Relaxed structures: ScZrInGa

In ScZrInGa, every Sc atom was replaced by Ti, Y or Hf. Each began in the structure of ScZrInGa, and the atoms and the lattice relaxed within its symmetry.

ScZrInGa (P4mm), relaxed in OFR2 (VASP):
{"group": "P4mm", "cell": {"a": 3.073, "c": 8.407}, "sites": [["Ga", "1b", 0.5, 0.5, 0.223], ["In", "1b", 0.5, 0.5, 0.7264], ["Sc", "1a", 0, 0, 0.9979], ["Zr", "1a", 0, 0, 0.4549]]}

ScZrInGa (P4mm), relaxed in TPSS (VASP):
{"group": "P4mm", "cell": {"a": 3.076, "c": 8.483}, "sites": [["Ga", "1b", 0.5, 0.5, 0.2232], ["In", "1b", 0.5, 0.5, 0.7261], ["Sc", "1a", 0, 0, 0.9992], ["Zr", "1a", 0, 0, 0.4536]]}

TiZrInGa (P4mm), relaxed in PBEsol (our DFT code):
{"group": "P4mm", "cell": {"a": 2.974, "c": 8.24}, "sites": [["Ga", "1b", 0.5, 0.5, 0.2126], ["In", "1b", 0.5, 0.5, 0.7381], ["Ti", "1a", 0, 0, 0.9987], ["Zr", "1a", 0, 0, 0.4527]]}

TiZrInGa (P4mm), relaxed in OFR2 (VASP):
{"group": "P4mm", "cell": {"a": 2.979, "c": 8.27}, "sites": [["Ga", "1b", 0.5, 0.5, 0.2125], ["In", "1b", 0.5, 0.5, 0.7382], ["Ti", "1a", 0, 0, 0.9988], ["Zr", "1a", 0, 0, 0.4526]]}

TiZrInGa (P4mm), relaxed in TPSS (VASP):
{"group": "P4mm", "cell": {"a": 2.995, "c": 8.269}, "sites": [["Ga", "1b", 0.5, 0.5, 0.2128], ["In", "1b", 0.5, 0.5, 0.738], ["Ti", "1a", 0, 0, 0.9989], ["Zr", "1a", 0, 0, 0.4524]]}

YZrInGa (P4mm), relaxed in PBEsol (our DFT code):
{"group": "P4mm", "cell": {"a": 3.188, "c": 8.413}, "sites": [["Ga", "1b", 0.5, 0.5, 0.2361], ["In", "1b", 0.5, 0.5, 0.7142], ["Y", "1a", 0, 0, 0.994], ["Zr", "1a", 0, 0, 0.4578]]}

YZrInGa (P4mm), relaxed in OFR2 (VASP):
{"group": "P4mm", "cell": {"a": 3.196, "c": 8.435}, "sites": [["Ga", "1b", 0.5, 0.5, 0.2358], ["In", "1b", 0.5, 0.5, 0.7143], ["Y", "1a", 0, 0, 0.9945], ["Zr", "1a", 0, 0, 0.4576]]}

YZrInGa (P4mm), relaxed in TPSS (VASP):
{"group": "P4mm", "cell": {"a": 3.22, "c": 8.43}, "sites": [["Ga", "1b", 0.5, 0.5, 0.2361], ["In", "1b", 0.5, 0.5, 0.714], ["Y", "1a", 0, 0, 0.9942], ["Zr", "1a", 0, 0, 0.4578]]}

HfZrInGa (P4mm), relaxed in PBEsol (our DFT code):
{"group": "P4mm", "cell": {"a": 3.04, "c": 8.415}, "sites": [["Ga", "1b", 0.5, 0.5, 0.2235], ["Hf", "1a", 0, 0, 0.9986], ["In", "1b", 0.5, 0.5, 0.7272], ["Zr", "1a", 0, 0, 0.4528]]}

HfZrInGa (P4mm), relaxed in OFR2 (VASP):
{"group": "P4mm", "cell": {"a": 3.044, "c": 8.428}, "sites": [["Ga", "1b", 0.5, 0.5, 0.2227], ["Hf", "1a", 0, 0, 0.9988], ["In", "1b", 0.5, 0.5, 0.728], ["Zr", "1a", 0, 0, 0.4527]]}

HfZrInGa (P4mm), relaxed in TPSS (VASP):
{"group": "P4mm", "cell": {"a": 3.062, "c": 8.434}, "sites": [["Ga", "1b", 0.5, 0.5, 0.2231], ["Hf", "1a", 0, 0, 0.999], ["In", "1b", 0.5, 0.5, 0.7276], ["Zr", "1a", 0, 0, 0.4524]]}

YZrInGa (P4mm), held on the lattice of ScZrInGa, relaxed in r2SCAN (our DFT code):
{"group": "P4mm", "cell": {"a": 3.096, "c": 8.461}, "sites": [["Ga", "1b", 0.5, 0.5, 0.2349], ["In", "1b", 0.5, 0.5, 0.7154], ["Y", "1a", 0, 0, 0.9951], ["Zr", "1a", 0, 0, 0.4568]]}

YZrInGa (P4mm), held on the lattice of ScZrInGa, relaxed in PBEsol (our DFT code):
{"group": "P4mm", "cell": {"a": 3.053, "c": 8.442}, "sites": [["Ga", "1b", 0.5, 0.5, 0.2345], ["In", "1b", 0.5, 0.5, 0.7159], ["Y", "1a", 0, 0, 0.996], ["Zr", "1a", 0, 0, 0.4557]]}

YZrInGa (P4mm), held on the lattice of ScZrInGa, relaxed in OFR2 (VASP):
{"group": "P4mm", "cell": {"a": 3.073, "c": 8.407}, "sites": [["Ga", "1b", 0.5, 0.5, 0.2345], ["In", "1b", 0.5, 0.5, 0.7158], ["Y", "1a", 0, 0, 0.9951], ["Zr", "1a", 0, 0, 0.4567]]}

YZrInGa (P4mm), held on the lattice of ScZrInGa, relaxed in TPSS (VASP):
{"group": "P4mm", "cell": {"a": 3.076, "c": 8.481}, "sites": [["Ga", "1b", 0.5, 0.5, 0.2344], ["In", "1b", 0.5, 0.5, 0.7159], ["Y", "1a", 0, 0, 0.9962], ["Zr", "1a", 0, 0, 0.4556]]}
